Tetragonal Cr2AgCu from first principles

This crystal was modelled from Cr2PtCu (P4/mmm) by replacing Pt by Ag.

Method
Structure relaxed by PBEsol in a DFT program. Relaxed separately: the hybrid HSE12, the machine-learned potential PET-OMat-S and r2SCAN.

Computing times, on virtual CPUs of a shared AMD EPYC server
Method | k-points | One run
PBEsol | 10×10×5 | 58 s on 1 CPU
r2SCAN | 10×10×5 | 71 s on 1 CPU
HSE12 | 8×8×4 | 60 s on 12 CPUs
PET-OMat-S | n/a | under 1 s on 1 CPU
PBEsol+DMFT (w2dynamics) | 18×18×16 | not given
One run is the wall time to compute the 8-atom cell from scratch, at fixed geometry with those k-points, plus any analysis of its bands, orbitals and charges, which differs between methods. DMFT's k-points and times are for primitive cells, which can have fewer atoms, and one run covers its bands and all the iterations of its loop.

A machine-learned potential finds that this structure, once disturbed, distorts and gains at least 39 meV per atom. HSE12 tends to make a metal's bands too wide and its moments too large, so a GGA is often nearer to measurement. HSE12 is a refit of the screened hybrid HSE06, with more exact exchange. The density of states is a broadened average over interpolated bands, and can be 20% or more from the value at the Fermi level itself. Bulk Cr2AgCu was computed with one antiparallel order, which can lower its symmetry. At its relaxed geometry under PBEsol, the parallel order ends about 315 meV per magnetic atom higher, and no other order was tried.

Properties
Method | Formation energy (eV/atom) | Volume per atom (Å³) | Bulk modulus (GPa) | Density of states within 0.4 eV of E_F (states/eV per atom)
PBEsol | 0.410 | 13.31 | n/a | 0.75
HSE12 | n/a | 15.79 | n/a | 0.31
PET-OMat-S | 0.525 | 13.11 | 174 | n/a
r2SCAN | 0.250 | 14.58 | n/a | 0.55

It has no band gap in PBEsol, and the states at the Fermi level are mainly Cr d. It has none in HSE12 either. The hybrid HSE06 in a DFT program has no result, as its electronic state failed the program's own checks. Dynamical mean-field theory (PBEsol+DMFT in w2dynamics; U = 4.5 eV and J = 0.7 eV on Cr d) describes the paramagnet at 600 K. Such results depend on U and J. The paramagnet is a bad metal, in which d electrons of Cr scatter too strongly to form quasiparticles, so it has no mass enhancement. It has unscreened d moments of up to 3.9 μB.

Stability
At 0 K, PET-OMat-S finds it unstable, with imaginary vibration in a supercell of 32 atoms (down to 96i cm⁻¹). In PBEsol it is unstable against its elements.

Structure
The crystal is tetragonal (P4/mmm). Its 8-atom cell in fractional coordinates:
a, b, c = 3.574, 3.574, 8.337 Å; α, β, γ = 90°, 90°, 90°
Cr 0 0.5 0.25
Cr 0.5 0 0.25
Cr 0 0.5 0.75
Cr 0.5 0 0.75
Cu 0.5 0.5 0
Cu 0.5 0.5 0.5
Ag 0 0 0
Ag 0 0 0.5